Relaxed structures: LaPt3B

The amount of Au in LaPt3B was varied, by putting it in place of one Pt atom (9-fold site) in cells of 30, 20 and 10 atoms. In each cell the atoms and the lattice relaxed.

LaPt3B (P4mm), relaxed in optB86b-vdW (VASP):
{"group": "P4mm", "cell": {"a": 4.044, "c": 5.117}, "sites": [["B", "1b", 0.5, 0.5, 0.6991], ["La", "1a", 0, 0, 0.997], ["Pt", "1b", 0.5, 0.5, 0.1132], ["Pt", "2c", 0, 0.5, 0.5138]]}

LaPt3B (P4mm), relaxed in HSEsol (our DFT code):
{"group": "P4mm", "cell": {"a": 4.005, "c": 5.065}, "sites": [["B", "1b", 0.5, 0.5, 0.6952], ["La", "1a", 0, 0, 0.0021], ["Pt", "1b", 0.5, 0.5, 0.1124], ["Pt", "2c", 0, 0.5, 0.5136]]}

Au substituting for Pt (9-fold site) in LaPt3B (P4mm), 5.56% Au, relaxed in r2SCAN (our DFT code):
30
Lattice="-4.048 4.0478 -5.1495 4.048 4.0478 -5.1495 4.048 -8.0912 -5.1461" pbc="T T T"
Pt 4.053 -2.019 -12.787
Pt 2.024 0.009 -12.792
Pt 2.024 4.051 -12.801
B 2.024 -2.018 -11.914
B 2.024 2.032 -11.85
B 6.072 -2.029 -11.839
La 4.087 0.04 -10.32
La 0.014 4.052 -10.3
Au 2.024 -2.023 -9.678
Pt 6.072 -2.022 -9.716
Pt 2.024 2.012 -9.726
Pt 0.002 2.02 -7.653
Pt 4.046 2.02 -7.653
Pt 2.024 4.046 -7.663
Pt 4.043 -6.066 -7.637
Pt 2.024 -4.048 -7.649
Pt -0.004 -2.015 -7.649
Pt 4.052 -2.015 -7.649
Pt 2.024 0.008 -7.645
Pt -2.024 4.043 -7.638
B 2.024 -2.011 -6.687
B -2.024 2.019 -6.694
B 2.024 2.024 -6.697
La 4.009 -4.008 -5.171
La -0.014 0.004 -5.15
La 0.043 4.008 -5.183
La 4.005 4.008 -5.183
Pt 2.024 -2 -4.558
Pt -2.024 2.04 -4.567
Pt 2.024 2.003 -4.561

Au substituting for Pt (9-fold site) in LaPt3B (P4mm), 5.56% Au, relaxed in PBEsol (our DFT code):
30
Lattice="-4.0144 4.0138 -5.1021 4.0144 4.0138 -5.1021 4.0144 -8.0224 -5.0979" pbc="T T T"
Pt 4.018 -2 -12.675
Pt 2.007 0.009 -12.68
Pt 2.007 4.018 -12.689
B 2.007 -1.999 -11.787
B 6.022 -2.012 -11.726
B 2.007 2.016 -11.736
La 4.05 0.037 -10.231
La 0.014 4.018 -10.212
Au 2.007 -2.006 -9.583
Pt 6.022 -2.004 -9.614
Pt 2.007 1.996 -9.624
Pt 4.01 -6.014 -7.573
Pt 2.007 -4.013 -7.582
Pt -0.004 -1.998 -7.582
Pt 4.018 -1.998 -7.582
Pt 2.007 0.008 -7.577
Pt 0.002 2.004 -7.588
Pt 4.013 2.004 -7.588
Pt -2.007 4.01 -7.572
Pt 2.007 4.012 -7.6
B 2.007 -1.996 -6.62
B -2.007 2.002 -6.627
B 2.007 2.011 -6.629
La 3.979 -3.977 -5.129
La -0.014 0.004 -5.11
La 0.041 3.976 -5.142
La 3.973 3.976 -5.142
Pt 2.007 -1.983 -4.504
Pt -2.007 2.022 -4.513
Pt 2.007 1.986 -4.507

Au substituting for Pt (9-fold site) in LaPt3B (P4mm), 5.56% Au, relaxed in HSE06 (our DFT code):
30
Lattice="-4.0448 4.0426 -5.1167 4.0448 4.0426 -5.1167 4.0448 -8.08 -5.1125" pbc="T T T"
Pt 4.049 -2.015 -12.701
Pt 2.022 0.01 -12.707
Pt 2.022 4.047 -12.719
B 2.022 -2.015 -11.85
B 6.067 -2.027 -11.781
B 2.022 2.031 -11.794
La 4.086 0.042 -10.233
La 0.015 4.047 -10.215
Pt 6.067 -2.018 -9.661
Pt 2.022 2.01 -9.673
Au 2.022 -2.02 -9.621
Pt 4.04 -6.058 -7.585
Pt 2.022 -4.042 -7.599
Pt -0.003 -2.012 -7.599
Pt 4.048 -2.012 -7.599
Pt 2.022 0.009 -7.593
Pt 0.002 2.019 -7.603
Pt 4.042 2.019 -7.603
Pt -2.022 4.038 -7.584
Pt 2.022 4.04 -7.614
B 2.022 -2.01 -6.661
B -2.022 2.016 -6.668
B 2.022 2.024 -6.67
La 4.004 -4 -5.116
La -0.015 0.005 -5.098
La 0.046 4 -5.129
La 3.999 4 -5.129
Pt 2.022 -1.995 -4.535
Pt -2.022 2.037 -4.546
Pt 2.022 1.997 -4.537

Au substituting for Pt (9-fold site) in LaPt3B (P4mm), 5.56% Au, relaxed in HSEsol (our DFT code):
30
Lattice="-4.0116 4.0092 -5.0808 4.0116 4.0092 -5.0808 4.0116 -8.0136 -5.077" pbc="T T T"
Pt 4.016 -1.999 -12.618
Pt 2.006 0.009 -12.624
Pt 2.006 4.013 -12.635
B 2.006 -1.998 -11.755
B 6.017 -2.011 -11.695
B 2.006 2.014 -11.707
La 4.05 0.039 -10.165
La 0.015 4.014 -10.148
Pt 6.017 -2.002 -9.584
Pt 2.006 1.994 -9.595
Au 2.006 -2.004 -9.545
Pt 2.006 -4.009 -7.55
Pt -0.004 -1.996 -7.551
Pt 4.015 -1.996 -7.551
Pt 0.002 2.002 -7.555
Pt 4.01 2.002 -7.555
Pt 2.006 4.007 -7.567
Pt 4.008 -6.008 -7.538
Pt 2.006 0.009 -7.545
Pt -2.006 4.005 -7.537
B 2.006 -1.994 -6.611
B -2.006 1.999 -6.617
B 2.006 2.008 -6.619
La 3.973 -3.97 -5.084
La -0.015 0.005 -5.067
La 0.044 3.969 -5.098
La 3.968 3.969 -5.098
Pt 2.006 -1.979 -4.495
Pt -2.006 2.02 -4.503
Pt 2.006 1.982 -4.496

Au substituting for Pt (9-fold site) in LaPt3B (P4mm), 8.33% Au, relaxed in r2SCAN (our DFT code):
{"group": "I4mm", "cell": {"a": 8.1, "c": 10.307}, "sites": [["Au", "2a", 0, 0, 0.69], ["B", "2a", 0, 0, 0.3991], ["B", "2a", 0, 0, 0.9079], ["B", "4b", 0, 0.5, 0.3996], ["La", "8c", 0.2457, 0.2457, 0.2528], ["Pt", "2a", 0, 0, 0.1909], ["Pt", "4b", 0, 0.5, 0.1936], ["Pt", "8d", 0, 0.2506, 0.4932], ["Pt", "8d", 0, 0.2509, 0.9919]]}

Au substituting for Pt (9-fold site) in LaPt3B (P4mm), 8.33% Au, relaxed in PBEsol (our DFT code):
{"group": "I4mm", "cell": {"a": 8.032, "c": 10.213}, "sites": [["Au", "2a", 0, 0, 0.3105], ["B", "2a", 0, 0, 0.0939], ["B", "2a", 0, 0, 0.6014], ["B", "4b", 0, 0.5, 0.1008], ["La", "8c", 0.246, 0.246, 0.7466], ["Pt", "2a", 0, 0, 0.81], ["Pt", "4b", 0, 0.5, 0.3076], ["Pt", "8d", 0, 0.2505, 0.5063], ["Pt", "8d", 0, 0.2508, 0.0074]]}

Au substituting for Pt (9-fold site) in LaPt3B (P4mm), 8.33% Au, relaxed in HSE06 (our DFT code):
{"group": "I4mm", "cell": {"a": 8.093, "c": 10.242}, "sites": [["Au", "2a", 0, 0, 0.3093], ["B", "2a", 0, 0, 0.0908], ["B", "2a", 0, 0, 0.5995], ["B", "4b", 0, 0.5, 0.0986], ["La", "8c", 0.2455, 0.2455, 0.7493], ["Pt", "2a", 0, 0, 0.8087], ["Pt", "4b", 0, 0.5, 0.3055], ["Pt", "8d", 0, 0.2505, 0.5069], ["Pt", "8d", 0, 0.251, 0.0083]]}

Au substituting for Pt (9-fold site) in LaPt3B (P4mm), 8.33% Au, relaxed in HSEsol (our DFT code):
{"group": "I4mm", "cell": {"a": 8.026, "c": 10.171}, "sites": [["Au", "2a", 0, 0, 0.6897], ["B", "2a", 0, 0, 0.4004], ["B", "2a", 0, 0, 0.9079], ["B", "4b", 0, 0.5, 0.4011], ["La", "8c", 0.2458, 0.2458, 0.2511], ["Pt", "2a", 0, 0, 0.1908], ["Pt", "4b", 0, 0.5, 0.1936], ["Pt", "8d", 0, 0.2505, 0.4937], ["Pt", "8d", 0, 0.2508, 0.9923]]}

Au substituting for Pt (9-fold site) in LaPt3B (P4mm), 16.7% Au, relaxed in r2SCAN (our DFT code):
10
Lattice="-4.0398 4.0398 0 4.0398 4.0398 0 0 -4.0398 -5.2246" pbc="T T T"
Pt 2.02 2.02 -4.62
Au -2.02 2.02 -4.522
Pt 0.007 2.02 -2.528
Pt -2.02 4.047 -2.528
Pt 2.02 4.033 -2.528
Pt -0.007 6.06 -2.528
B 2.02 2.02 -1.606
B -2.02 2.02 -1.524
La 0 0 -0.108
La 0 4.04 -0.108

Au substituting for Pt (9-fold site) in LaPt3B (P4mm), 16.7% Au, relaxed in PBEsol (our DFT code):
10
Lattice="-4.0083 4.0083 0 4.0083 4.0083 0 0 -4.0083 -5.1648" pbc="T T T"
Pt 2.004 2.004 -4.558
Au -2.004 2.004 -4.475
Pt 0.008 2.004 -2.506
Pt -2.004 4.017 -2.506
Pt 2.004 4 -2.506
Pt -0.008 6.012 -2.506
B 2.004 2.004 -1.564
B -2.004 2.004 -1.511
La 0 0 -0.105
La 0 4.008 -0.105

Au substituting for Pt (9-fold site) in LaPt3B (P4mm), 16.7% Au, relaxed in optB86b-vdW (VASP):
10
Lattice="-4.0442 4.0442 0 4.0442 4.0442 0 0 -4.0442 -5.1941" pbc="T T T"
Pt 2.022 2.022 -4.59
Au -2.022 2.022 -4.508
Pt 0.008 2.022 -2.517
Pt 2.022 4.037 -2.517
Pt -2.022 4.052 -2.517
Pt -0.008 6.066 -2.517
B 2.022 2.022 -1.58
B -2.022 2.022 -1.517
La 0 0 -0.103
La 0 4.044 -0.103

Au substituting for Pt (9-fold site) in LaPt3B (P4mm), 16.7% Au, relaxed in HSE06 (our DFT code):
10
Lattice="-4.0378 4.0378 0 4.0378 4.0378 0 0 -4.0378 -5.1852" pbc="T T T"
Pt 2.019 2.019 -4.605
Au -2.019 2.019 -4.483
Pt 0.012 2.019 -2.508
Pt -2.019 4.05 -2.508
Pt 2.019 4.026 -2.508
Pt -0.012 6.057 -2.508
B 2.019 2.019 -1.586
B -2.019 2.019 -1.542
La 0 0 -0.091
La 0 4.038 -0.091

Au substituting for Pt (9-fold site) in LaPt3B (P4mm), 16.7% Au, relaxed in HSEsol (our DFT code):
10
Lattice="-4.0066 4.0066 0 4.0066 4.0066 0 0 -4.0066 -5.1409" pbc="T T T"
Pt 2.003 2.003 -4.557
Au -2.003 2.003 -4.441
Pt 0.013 2.003 -2.493
Pt -2.003 4.019 -2.493
Pt 2.003 3.994 -2.493
Pt -0.013 6.01 -2.493
B 2.003 2.003 -1.561
B -2.003 2.003 -1.531
La 0 0 -0.088
La 0 4.007 -0.088
